Crystal record: MgY2Zn4 (C2/m)

The starting structure is a calculated one from the Alexandria database (agm006005219).

The geometry is from r2SCAN (our DFT code, 500 eV cutoff) under symmetry constraints. Values from the hybrid HSE06 (our DFT code), PBEsol (our DFT code) and the machine-learned potential PET-MAD-S 1.6 follow a separate relaxation.

Computing times, on virtual CPUs of a shared AMD EPYC server
Method | k-points | One run
r2SCAN (our DFT code) | 10×10×7 | 2.9 min on 1 CPU
PBEsol (our DFT code) | 10×10×7 | 2.4 min on 1 CPU
r2SCAN+D3(BJ)-ATM (our DFT code) | 10×10×7 | 71 s on 1 CPU
HSE06 (our DFT code) | 8×8×6 | 47 s on 8 CPUs
PET-MAD-S 1.6 | n/a | under 1 s on 1 CPU
One run is the wall time to compute the 7-atom cell from scratch, at fixed geometry with those k-points, plus any analysis of its bands, orbitals and charges, which differs between methods.

HSE06 tends to make a metal's bands too wide and its moments too large, so a GGA is often nearer to measurement. The density of states is a broadened average over interpolated bands, and can be 20% or more from the value at the Fermi level itself.

The crystal is monoclinic, C2/m (No. 12), with a = 10.197 Å, b = 4.469 Å, c = 6.403 Å, β = 107.2°. Its sites are Mg 2a (0, 0, 0); Zn 4i (0.1011, 0, 0.431), 4i (0.6551, 0, 0.260); Y 4i (0.3500, 0, 0.242).

Property | r2SCAN | HSE06 | PBEsol | PET-MAD-S 1.6
Formation energy (eV/atom) | −0.373 | −0.350 | −0.339 | −0.395
Volume per atom (Å³) | 19.91 | 20.44 | 19.37 | 19.93
Bulk modulus (GPa) | 69 | 63 | 70 | 62
Density of states within 0.4 eV of E_F (states/eV per atom) | 0.52 | 0.45 | 0.58 | n/a
Shear modulus (GPa) | 39 | 38 | 39 | 33
Debye temperature from elasticity (K) | 326 | 322 | 322 | 299

It has no band gap in r2SCAN, and the states at the Fermi level are mainly Y d and Zn p. It has none in HSE06 either. GAM in the program VASP disagrees on the formation energy, giving −0.179 eV/atom.

At 0 K, PBEsol finds no imaginary vibration at the zone centre.